Crystal record: CaTiSnO5 (C2/c)

This crystal was modelled from CaTiSiO5 (C2/c) by replacing Si by Sn.

We optimised the atoms and lattice with plane-wave HSE06 in our DFT code, keeping the symmetry. For comparison we relaxed it with r2SCAN (our DFT code), the machine-learned potential MACE-MPA-0 and r2SCAN+D3(BJ)-ATM (our DFT code).

Computing times, on virtual CPUs of a shared Intel Xeon server
Method | k-points | One run
HSE06 (our DFT code) | 3×3×2 | 2.4 min on 1 CPU
r2SCAN (our DFT code) | 5×5×4 | 5.5 min on 2 CPUs
r2SCAN+D3(BJ)-ATM (our DFT code) | 5×5×4 | 88 s on 2 CPUs
TASK (VASP) | 5×5×4 | not given
B3PW91 (VASP) | 3×3×2 | not given
MACE-MPA-0 | n/a | 1.3 s on 1 CPU
One run is the wall time to compute the 16-atom cell from scratch, at fixed geometry with those k-points, plus any analysis of its bands, orbitals and charges, which differs between methods. Semilocal runs correct the energies, forces and stresses of HSE06 (our DFT code) for a coarse k-mesh, and a single run's time leaves them out.

A machine-learned potential finds that this structure, once disturbed, distorts and gains at least 32 meV per atom. The HSE06 k-mesh is coarse, which can put its gap about 0.05 eV off.

data_CaTiSnO5
_symmetry_space_group_name_H-M 'C2/c'
_symmetry_Int_Tables_number 15
_cell_length_a 6.924
_cell_length_b 9.177
_cell_length_c 7.374
_cell_angle_alpha 90
_cell_angle_beta 114.28
_cell_angle_gamma 90
loop_
_atom_site_label
_atom_site_fract_x
_atom_site_fract_y
_atom_site_fract_z
O1 0 0.0561 0.75
O2 0.1007 0.2045 0.0853
O3 0.2985 0.0455 0.5761
Sn1 0 0.3177 0.25
Ca1 0 0.6871 0.25
Ti1 0 0 0

Ca has 7 O at 2.36 to 2.58 Å; Ti has 6 O at 1.91 to 2.01 Å; Sn has 4 O at 1.92 to 1.93 Å.

Property | HSE06 | r2SCAN | MACE-MPA-0 | r2SCAN+D3(BJ)-ATM
Band gap (eV) | 3.87 | 2.78 | n/a | 2.83
Formation energy (eV/atom) | −2.524 | −2.675 | −2.593 | −2.706
Volume per atom (Å³) | 13.35 | 13.27 | 14.53 | 13.13
Harmonic-mean electron mass (m_e) | n/a | 0.560 | n/a | 0.565
Harmonic-mean hole mass (m_e) | n/a | 1.93 | n/a | 1.90

In HSE06 the gap is indirect.

At 0 K, HSE06 finds it unstable, with imaginary vibration at the zone centre (down to 239i cm⁻¹).